Relaxed structures: CsRbTe

In CsRbTe, one Te atom in 8 was replaced by Se or Sb. All runs used one cell of 24 atoms, in which the atoms and the lattice relaxed.

CsRbTe (P4/nmm), relaxed in r2SCAN+D4:
{"group": "P4/nmm", "origin": 2, "cell": {"a": 6.163, "c": 8.733}, "sites": [["Cs", "2a", 0.25, 0.75, 0], ["Rb", "2b", 0.25, 0.75, 0.5], ["Te", "2c", 0.25, 0.25, 0.2641]]}

CsRbTe (P4/nmm), relaxed in HSE06:
{"group": "P4/nmm", "origin": 2, "cell": {"a": 6.188, "c": 8.764}, "sites": [["Cs", "2a", 0.25, 0.75, 0], ["Rb", "2b", 0.25, 0.75, 0.5], ["Te", "2c", 0.25, 0.25, 0.2627]]}

CsRbTe (P4/nmm), relaxed in CAM-B3LYP:
{"group": "P4/nmm", "origin": 2, "cell": {"a": 6.224, "c": 8.816}, "sites": [["Cs", "2a", 0.25, 0.75, 0], ["Rb", "2b", 0.25, 0.75, 0.5], ["Te", "2c", 0.25, 0.25, 0.2641]]}

Se substituting for Te in CsRbTe (P4/nmm), 1 in 8, relaxed in r2SCAN:
{"group": "I4mm", "cell": {"a": 12.284, "c": 17.405}, "sites": [["Cs", "8d", 0, 0.2431, 0.0036], ["Cs", "8d", 0, 0.2507, 0.4996], ["Rb", "8d", 0, 0.2426, 0.2464], ["Rb", "8d", 0, 0.2511, 0.7505], ["Se", "2a", 0, 0, 0.1314], ["Te", "2a", 0, 0, 0.6324], ["Te", "4b", 0, 0.5, 0.1318], ["Te", "8c", 0.2499, 0.2499, 0.368]]}

Se substituting for Te in CsRbTe (P4/nmm), 1 in 8, relaxed in PBEsol:
{"group": "I4mm", "cell": {"a": 12.08, "c": 17.117}, "sites": [["Cs", "8d", 0, 0.2432, 0.0035], ["Cs", "8d", 0, 0.2508, 0.4996], ["Rb", "8d", 0, 0.2429, 0.2466], ["Rb", "8d", 0, 0.2511, 0.7505], ["Se", "2a", 0, 0, 0.1304], ["Te", "2a", 0, 0, 0.6314], ["Te", "4b", 0, 0.5, 0.131], ["Te", "8c", 0.2499, 0.2499, 0.3688]]}

Se substituting for Te in CsRbTe (P4/nmm), 1 in 8, relaxed in r2SCAN+D4:
{"group": "I4mm", "cell": {"a": 12.238, "c": 17.339}, "sites": [["Cs", "8d", 0, 0.243, 0.0036], ["Cs", "8d", 0, 0.2507, 0.4996], ["Rb", "8d", 0, 0.2426, 0.2464], ["Rb", "8d", 0, 0.2511, 0.7506], ["Se", "2a", 0, 0, 0.1314], ["Te", "2a", 0, 0, 0.6325], ["Te", "4b", 0, 0.5, 0.1319], ["Te", "8c", 0.2499, 0.2499, 0.3679]]}

Se substituting for Te in CsRbTe (P4/nmm), 1 in 8, relaxed in HSE06:
{"group": "I4mm", "cell": {"a": 12.29, "c": 17.404}, "sites": [["Cs", "8d", 0, 0.2435, 0.0034], ["Cs", "8d", 0, 0.2508, 0.4995], ["Rb", "8d", 0, 0.2431, 0.2467], ["Rb", "8d", 0, 0.2511, 0.7505], ["Se", "2a", 0, 0, 0.1308], ["Te", "2a", 0, 0, 0.6317], ["Te", "4b", 0, 0.5, 0.1313], ["Te", "8c", 0.2499, 0.2499, 0.3685]]}

Se substituting for Te in CsRbTe (P4/nmm), 1 in 8, relaxed in CAM-B3LYP:
{"group": "I4mm", "cell": {"a": 12.361, "c": 17.507}, "sites": [["Cs", "8d", 0, 0.2435, 0.0035], ["Cs", "8d", 0, 0.2508, 0.4995], ["Rb", "8d", 0, 0.2431, 0.2468], ["Rb", "8d", 0, 0.2511, 0.7505], ["Se", "2a", 0, 0, 0.1316], ["Te", "2a", 0, 0, 0.6323], ["Te", "4b", 0, 0.5, 0.1319], ["Te", "8c", 0.2499, 0.2499, 0.3678]]}

Sb substituting for Te in CsRbTe (P4/nmm), 1 in 8, spin-polarized, relaxed in r2SCAN (doubtful: the run may have ended in a false, metastable or unconverged electronic or spin state):
{"group": "I4mm", "cell": {"a": 12.386, "c": 17.646}, "sites": [["Cs", "8d", 0, 0.2499, 0.5004], ["Cs", "8d", 0, 0.2521, 0.9978], ["Rb", "8d", 0, 0.2496, 0.7497], ["Rb", "8d", 0, 0.2521, 0.2523], ["Sb", "2a", 0, 0, 0.1307], ["Te", "2a", 0, 0, 0.6317], ["Te", "4b", 0, 0.5, 0.1322], ["Te", "8c", 0.25, 0.25, 0.8681]]}

Sb substituting for Te in CsRbTe (P4/nmm), 1 in 8, spin-polarized, relaxed in PBEsol:
{"group": "I4mm", "cell": {"a": 12.193, "c": 17.289}, "sites": [["Cs", "8d", 0, 0.2498, 0.5002], ["Cs", "8d", 0, 0.2521, 0.9988], ["Rb", "8d", 0, 0.2497, 0.7498], ["Rb", "8d", 0, 0.2523, 0.2513], ["Sb", "2a", 0, 0, 0.1304], ["Te", "2a", 0, 0, 0.6309], ["Te", "4b", 0, 0.5, 0.1311], ["Te", "8c", 0.25, 0.25, 0.869]]}

Sb substituting for Te in CsRbTe (P4/nmm), 1 in 8, spin-polarized, relaxed in r2SCAN+D4 (doubtful: the run may have ended in a false, metastable or unconverged electronic or spin state):
{"group": "I4mm", "cell": {"a": 12.336, "c": 17.58}, "sites": [["Cs", "8d", 0, 0.2499, 0.5004], ["Cs", "8d", 0, 0.252, 0.9978], ["Rb", "8d", 0, 0.2496, 0.7497], ["Rb", "8d", 0, 0.252, 0.2522], ["Sb", "2a", 0, 0, 0.1308], ["Te", "2a", 0, 0, 0.6318], ["Te", "4b", 0, 0.5, 0.1323], ["Te", "8c", 0.2499, 0.2499, 0.8681]]}
